Relaxed structures: Ge5Si

In Ge5Si, every Si atom was replaced by C or Sn. Each began in the structure of Ge5Si, and the atoms and the lattice relaxed within its symmetry.

Ge5Si (I-4m2), relaxed in r2SCAN:
{"group": "I-4m2", "cell": {"a": 3.982, "c": 16.886}, "sites": [["Ge", "2a", 0, 0, 0], ["Ge", "4e", 0, 0, 0.3309], ["Ge", "4f", 0, 0.5, 0.0843], ["Si", "2d", 0, 0.5, 0.75]]}

Ge5Si (I-4m2), relaxed in r2SCAN+D3(BJ):
{"group": "I-4m2", "cell": {"a": 3.965, "c": 16.815}, "sites": [["Ge", "2a", 0, 0, 0], ["Ge", "4e", 0, 0, 0.3309], ["Ge", "4f", 0, 0.5, 0.0843], ["Si", "2d", 0, 0.5, 0.75]]}

Ge5C (I-4m2), relaxed in r2SCAN:
{"group": "I-4m2", "cell": {"a": 3.748, "c": 16.098}, "sites": [["C", "2d", 0, 0.5, 0.75], ["Ge", "2a", 0, 0, 0], ["Ge", "4e", 0, 0, 0.3159], ["Ge", "4f", 0, 0.5, 0.0917]]}

Ge5Sn (I-4m2), relaxed in r2SCAN:
{"group": "I-4m2", "cell": {"a": 4.119, "c": 17.53}, "sites": [["Ge", "2a", 0, 0, 0], ["Ge", "4e", 0, 0, 0.3413], ["Ge", "4f", 0, 0.5, 0.0795], ["Sn", "2d", 0, 0.5, 0.75]]}

Ge5Sn (I-4m2), relaxed in r2SCAN+D3(BJ):
{"group": "I-4m2", "cell": {"a": 4.1, "c": 17.453}, "sites": [["Ge", "2a", 0, 0, 0], ["Ge", "4e", 0, 0, 0.3414], ["Ge", "4f", 0, 0.5, 0.0795], ["Sn", "2d", 0, 0.5, 0.75]]}
